Crystal record: Bi2Ge2O7 (C2/m)

The starting structure is a calculated one, made by putting other elements into a structure from the Materials Project or the Crystallography Open Database and relaxing it with the learned potential PET-OMat.

Method
Structure relaxed by HSE06 in a DFT program. Relaxed separately: r2SCAN and the machine-learned potential MACE-MPA-0.

Computing times, on virtual CPUs of a shared AMD EPYC server
Method | k-points | One run
HSE06 | 4×4×5 | 55 s on 2 CPUs
r2SCAN | 4×4×5 | 32 s on 1 CPU
r2SCAN+D3(BJ) | 4×4×5 | 16 s on 1 CPU
HSE12 | 3×3×3 | 46 s on 1 CPU
MACE-MPA-0 | n/a | under 1 s on 1 CPU
One run is the wall time to compute the 11-atom cell from scratch, at fixed geometry with those k-points, plus any analysis of its bands, orbitals and charges, which differs between methods.

Spin-orbit coupling is left out of the properties listed below, though the crystal holds Bi.

Structure
The crystal is monoclinic (C2/m). Its primitive cell in JSON:
{"lattice_angstrom": [[3.6417, -4.6562, 0.0148], [3.6417, 4.6562, 0.0148], [-0.8907, 0.0, 4.8434]], "species": ["O", "O", "O", "O", "O", "O", "O", "Ge", "Ge", "Bi", "Bi"], "fractional": [[0.0, 0.0, 0.5], [0.3835, 0.3835, 0.7446], [0.6165, 0.6165, 0.2554], [0.1014, 0.412, 0.2413], [0.8986, 0.588, 0.7587], [0.588, 0.8986, 0.7587], [0.412, 0.1014, 0.2413], [0.2271, 0.2271, 0.4257], [0.7729, 0.7729, 0.5743], [0.6948, 0.3052, 0.0], [0.3052, 0.6948, 0.0]]}

Stability
At 0 K, PBEsol in a DFT program finds it unstable against strain.

Properties
Band gap (eV): HSE06 gives 3.15, r2SCAN gives 2.43
Formation energy (eV/atom): HSE06 gives −1.457, r2SCAN gives −1.583, MACE-MPA-0 gives −1.662
Volume per atom (Å³): HSE06 gives 14.94, r2SCAN gives 14.75, MACE-MPA-0 gives 15.47
Harmonic-mean electron mass (m_e): r2SCAN gives 0.511
Highest TO phonon at Γ (cm⁻¹): MACE-MPA-0 gives 833

In HSE06 the gap is nearly direct.